Relaxed structures: Ba6Ni5O15

In Ba6Ni5O15, one Ni atom in 5 (site 2 of 3) was replaced by Ga, As or Se. All runs used one cell of 26 atoms, in which the atoms and the lattice relaxed.

Ga substituting for Ni (site 2 of 3) in Ba6Ni5O15 (R32), 1 in 5, spin-polarized, relaxed in r2SCAN:
{"group": "R32", "cell": {"a": 9.991, "c": 12.645}, "sites": [["Ba", "9d", 0, 0.3576, 0], ["Ba", "9e", 0, 0.6706, 0.5], ["Ga", "3a", 0, 0, 0], ["Ni", "6c", 0, 0, 0.207], ["Ni", "6c", 0, 0, 0.4042], ["O", "9e", 0, 0.1474, 0.5], ["O", "18f", 0.0072, 0.8573, 0.6927], ["O", "18f", 0.0072, 0.1476, 0.1147]]}

Ga substituting for Ni (site 2 of 3) in Ba6Ni5O15 (R32), 1 in 5, spin-polarized, relaxed in PBEsol:
{"group": "R32", "cell": {"a": 9.866, "c": 12.65}, "sites": [["Ba", "9d", 0, 0.3573, 0], ["Ba", "9e", 0, 0.6693, 0.5], ["Ga", "3a", 0, 0, 0], ["Ni", "6c", 0, 0, 0.2074], ["Ni", "6c", 0, 0, 0.4041], ["O", "9e", 0, 0.1483, 0.5], ["O", "18f", 0.0066, 0.1492, 0.1151], ["O", "18f", 0.0072, 0.8557, 0.6916]]}

As substituting for Ni (site 2 of 3) in Ba6Ni5O15 (R32), 1 in 5, spin-polarized, relaxed in r2SCAN:
{"group": "R3", "cell": {"a": 9.985, "c": 12.831}, "sites": [["As", "3a", 0, 0, 0.2048], ["Ba", "9b", 0.0013, 0.6488, 0.0003], ["Ba", "9b", 0.0028, 0.3437, 0.1672], ["Ni", "3a", 0, 0, 0.4065], ["Ni", "3a", 0, 0, 0.5962], ["Ni", "3a", 0, 0, 0.7892], ["Ni", "3a", 0, 0, 0.9891], ["O", "9b", 0.0064, 0.1486, 0.6891], ["O", "9b", 0.0117, 0.8571, 0.127], ["O", "9b", 0.1471, 0.146, 0.5051], ["O", "9b", 0.1491, 0.0075, 0.3049], ["O", "9b", 0.1502, 0.1418, 0.8778]]}

As substituting for Ni (site 2 of 3) in Ba6Ni5O15 (R32), 1 in 5, spin-polarized, relaxed in PBEsol:
{"group": "R3", "cell": {"a": 9.87, "c": 12.8}, "sites": [["As", "3a", 0, 0, 0.2048], ["Ba", "9b", 0.0012, 0.3436, 0.1681], ["Ba", "9b", 0.0183, 0.6849, 0.333], ["Ni", "3a", 0, 0, 0.4066], ["Ni", "3a", 0, 0, 0.5953], ["Ni", "3a", 0, 0, 0.7888], ["Ni", "3a", 0, 0, 0.9908], ["O", "9b", 0.0057, 0.1507, 0.6895], ["O", "9b", 0.0093, 0.8539, 0.1264], ["O", "9b", 0.1488, 0.148, 0.5022], ["O", "9b", 0.1495, 0.1433, 0.8791], ["O", "9b", 0.1497, 0.0067, 0.3063]]}

Se substituting for Ni (site 2 of 3) in Ba6Ni5O15 (R32), 1 in 5, spin-polarized, relaxed in r2SCAN:
{"group": "R3", "cell": {"a": 9.99, "c": 12.962}, "sites": [["Ba", "9b", 0.0009, 0.6482, 0.0015], ["Ba", "9b", 0.0057, 0.3522, 0.1686], ["Ni", "3a", 0, 0, 0.4077], ["Ni", "3a", 0, 0, 0.5978], ["Ni", "3a", 0, 0, 0.7897], ["Ni", "3a", 0, 0, 0.9867], ["O", "9b", 0.0064, 0.1488, 0.6913], ["O", "9b", 0.0124, 0.861, 0.1254], ["O", "9b", 0.1492, 0.1434, 0.8784], ["O", "9b", 0.1494, 0.0086, 0.2953], ["O", "9b", 0.1521, 0.1486, 0.5107], ["Se", "3a", 0, 0, 0.2042]]}

Se substituting for Ni (site 2 of 3) in Ba6Ni5O15 (R32), 1 in 5, spin-polarized, relaxed in PBEsol:
{"group": "R3", "cell": {"a": 9.873, "c": 12.933}, "sites": [["Ba", "9b", 0.0009, 0.6487, 0.0008], ["Ba", "9b", 0.0046, 0.3524, 0.1688], ["Ni", "3a", 0, 0, 0.4081], ["Ni", "3a", 0, 0, 0.5975], ["Ni", "3a", 0, 0, 0.7895], ["Ni", "3a", 0, 0, 0.9885], ["O", "9b", 0.0062, 0.1505, 0.6911], ["O", "9b", 0.0123, 0.859, 0.1246], ["O", "9b", 0.1489, 0.1445, 0.8797], ["O", "9b", 0.1508, 0.0085, 0.2966], ["O", "9b", 0.1536, 0.1499, 0.509], ["Se", "3a", 0, 0, 0.2043]]}
